Relaxed structures: Mg2ZnCl6

Sheets with different numbers of (001) layers were taken from layered Mg2ZnCl6, stacked as in the bulk. Indices refer to the conventional cell of the ordered crystal (C2/m). On the hexagonal axes of the simpler crystal in which Mg and Zn aren't told apart, (001) is of the type {0001}. Each sheet stands free in vacuum, and its atoms and in-plane lattice relaxed.

Mg2ZnCl6 (C2/m), relaxed in LDA (CP2K):
{"group": "C2/m", "cell": {"a": 6.181, "b": 10.71, "c": 5.955, "beta": 110.23}, "sites": [["Cl", "4i", 0.2435, 0, 0.7556], ["Cl", "8j", 0.2444, 0.1628, 0.2455], ["Mg", "4g", 0, 0.3334, 0], ["Zn", "2a", 0, 0, 0]]}

A sheet of Mg2ZnCl6 (C2/m), 1 layer, relaxed in PBE+D3(BJ) (VASP):
9
Lattice="6.2206 0 0 -3.1103 5.3872 0 0 0 15.7578" pbc="T T F"
Cl 4.164 0 6.493
Cl 1.028 1.781 6.493
Cl -2.082 3.606 6.493
Zn 0 0 7.879
Mg 3.11 1.796 7.879
Mg 0 3.591 7.879
Cl 2.057 0 9.265
Cl -1.028 1.781 9.265
Cl 2.082 3.606 9.265

A sheet of Mg2ZnCl6 (C2/m), 1 layer, relaxed in LDA (CP2K):
9
Lattice="6.165 0 0 -3.0825 5.339 0 0 0 15.7578" pbc="T T F"
Cl 4.159 0 6.504
Cl 1.003 1.737 6.504
Cl -2.08 3.602 6.504
Zn 0 0 7.879
Mg 3.082 1.78 7.879
Mg 0 3.559 7.879
Cl 2.006 0 9.254
Cl -1.003 1.737 9.254
Cl 2.08 3.602 9.254

A sheet of Mg2ZnCl6 (C2/m), 2 layers, relaxed in PBE+D3(BJ) (VASP):
18
Lattice="6.2189 0 0 -3.1094 5.3864 0 0 0 21.6046" pbc="T T F"
Cl 4.164 0 6.471
Cl 1.029 1.781 6.471
Cl -2.081 3.605 6.471
Zn 0.002 0 7.858
Mg 3.11 1.795 7.856
Mg 0.001 3.591 7.856
Cl 2.057 0 9.237
Cl -1.028 1.781 9.238
Cl 2.082 3.605 9.238
Cl 0.015 0 12.368
Cl 3.099 1.781 12.366
Cl -0.01 3.605 12.366
Zn 2.07 0 13.746
Mg 5.181 1.795 13.748
Mg 2.071 3.591 13.748
Cl 4.127 0 15.133
Cl 1.043 1.781 15.134
Cl -2.066 3.605 15.134

A sheet of Mg2ZnCl6 (C2/m), 2 layers, relaxed in LDA (CP2K):
18
Lattice="6.1746 0 0 -3.0873 5.3477 0 0 0 21.6046" pbc="T T F"
Cl 4.153 0 6.642
Cl 0.992 1.744 6.645
Cl 4.079 3.604 6.645
Zn 6.163 0 8.007
Mg 3.074 1.776 8.022
Mg -0.013 3.572 8.022
Cl 1.994 0 9.386
Cl 5.159 1.739 9.388
Cl 2.072 3.609 9.388
Cl 0.063 0 12.218
Cl 3.073 1.739 12.216
Cl -0.015 3.609 12.216
Zn 2.068 0 13.598
Mg -1.017 1.776 13.582
Mg 2.07 3.572 13.582
Cl 4.078 0 14.962
Cl 1.065 1.744 14.959
Cl -2.022 3.604 14.959
